Monoclinic Mn4BiB3O10 from first principles

The starting structure is that of Cd4BiB3O10 (Cm), with Cd replaced by Mn.

Method
VASP relaxed the atoms and the lattice in PBE+U, with PBE PAW potentials (B, O, Mn_pv, Bi), a 520 eV cutoff, Gaussian smearing of 0.05 eV, U = 3.9 eV on Mn d and 3×3×7 k-points along the computed cell's own vectors. r2SCAN was run once at that geometry, with no U, from the same starting spins. The spins are collinear and spin–orbit coupling is left out, so no moment has an orbital part. An atom's moment is the part within a sphere round it, so the atoms' moments needn't add up to the cell's. In a test, such moments on V to Ni lay typically 0.2 to 0.4 μB from measured ordered moments. In a test, a search of spin orders like the one below ended with antiparallel spins for three in four known antiferromagnets, and with parallel ones for seven in eight ferromagnets.

Computing times, on virtual CPUs of a shared server
Method | k-points | Work | Runs | Total CPU time
PBE+U (VASP) | 3×3×7 | 1 cell of 18 atoms, relaxed | 6 | 84 min
r2SCAN (VASP) | 3×3×7 | 1 cell of 18 atoms, fixed geometry | 1 | 46 min
A total includes any relaxation, mostly from another method's geometry, and further runs for band edges, spin states, other properties or references, whose cells and meshes can differ.

A machine-learned potential finds that the relaxed structure, once disturbed, distorts and gains about 12 meV per atom or more. The PBE+U formation energy is against the pure elements, each relaxed by the same method but with no U on Mn. It includes the fitted corrections of Wang et al. (2021) that the Materials Project uses: −0.687 eV for each O and −1.668 eV for each Mn. In a test on known compounds, such values lay typically 0.05 eV per atom from measured enthalpies, and over 0.18 in one case of ten. It doesn't show whether the crystal is stable against other compounds.

Structure
The crystal is monoclinic (Cm). Its 18-atom cell in fractional coordinates:
a, b, c = 8.831, 8.831, 3.405 Å; α, β, γ = 94.56°, 94.56°, 126.69°
B 0.412 0.8129 0.4173
B 0.8129 0.412 0.4173
B 0.1736 0.1736 0.7899
O 0.6151 0.3131 0.3949
O 0.3131 0.6151 0.3949
O 0.3275 0.8857 0.2358
O 0.8857 0.3275 0.2358
O 0.9402 0.5975 0.6202
O 0.5975 0.9402 0.6202
O 0.1659 0.0122 0.7356
O 0.0122 0.1659 0.7356
O 0.3506 0.3506 0.9029
O 0.7662 0.7662 0.0913
Mn 0.0355 0.8028 0.1694
Mn 0.8028 0.0355 0.1694
Mn 0.4599 0.1086 0.8302
Mn 0.1086 0.4599 0.8302
Bi 0.5694 0.5694 0.502

Spin moments in μB, in the same order of atoms:
PBE+U: −0.01 0.01 0.00 0.02 −0.02 0.04 −0.04 0.02 −0.02 0.04 −0.04 0.00 0.00 4.64 −4.64 4.65 −4.65 0.00
r2SCAN: −0.01 0.01 0.00 0.04 −0.04 0.06 −0.06 0.03 −0.03 0.07 −0.07 0.00 0.00 4.57 −4.57 4.58 −4.58 0.00

Results
Property | Method and value
Net spin moment of the 18-atom cell | PBE+U gives 0.00 μB, r2SCAN gives 0.00 μB
Formation energy | PBE+U gives −2.336 eV/atom
Volume | PBE+U gives 11.64 Å³ per atom

In PBE+U the state given has antiparallel spins that cancel, and a gap at the computed k-points. Its spins started with sizes of 5 μB on Mn. The crystal was first relaxed from a start with parallel spins, and two other patterns of signs were then tried at that geometry. The lower lay 8 meV per atom of Mn below the first state, so it was relaxed in its turn and is the one given. The first had parallel spins, with a net moment of 20.00 μB for this cell. So small a difference leaves the true order open. The relaxation kept the symmetry of the atoms and their starting spins. Any distortions of under 0.02 Å were then averaged out.